Y3Sc5N8 (Cmm2)

The starting structure is that of ScN (Fm-3m), with 3/8 of the Sc replaced by Y in one ordered arrangement.

Structure relaxed by LDA in the program VASP. Relaxed separately: the machine-learned potential MACE-MPA-0.

Computing times, on virtual CPUs of a shared server
Method | k-points | One run
LDA (VASP) | 5×5×4 | 3.7 min on 2 CPUs
SCAN (VASP) | 5×5×4 | 3.1 min on 6 CPUs
MACE-MPA-0 | n/a | under 1 s on 1 CPU
One run is the wall time to compute the 16-atom cell from scratch, at fixed geometry with those k-points, plus any analysis of its bands, orbitals and charges, which differs between methods.

The crystal is orthorhombic (Cmm2). Its primitive cell in fractional coordinates:
a, b, c = 5.625, 5.625, 6.497 Å; α, β, γ = 90°, 90°, 109.72°
N 0.2441 0.2441 0.4945
N 0.7479 0.2521 0.2632
N 0.7538 0.7538 0.0092
N 0.2462 0.2462 0.0092
N 0.243 0.757 0.7366
N 0.757 0.243 0.7366
N 0.7559 0.7559 0.4945
N 0.2521 0.7479 0.2632
Sc 0.5 0 0.4969
Sc 0 0.5 0.4969
Sc 0 0 0.2547
Sc 0.5 0.5 0.2552
Sc 0 0 0.7393
Y 0 0.5 0.0028
Y 0.5 0.5 0.7444
Y 0.5 0 0.0028

Y has 6 N at 2.30 to 2.38 Å; Sc has 6 N at 2.22 to 2.37 Å.

Property | LDA | MACE-MPA-0
Formation energy (eV/atom) | −2.180 | −1.827
Bulk modulus (GPa) | 205 | 189
Shear modulus (GPa) | 151 | 144

At 0 K, LDA finds no imaginary vibration at the zone centre.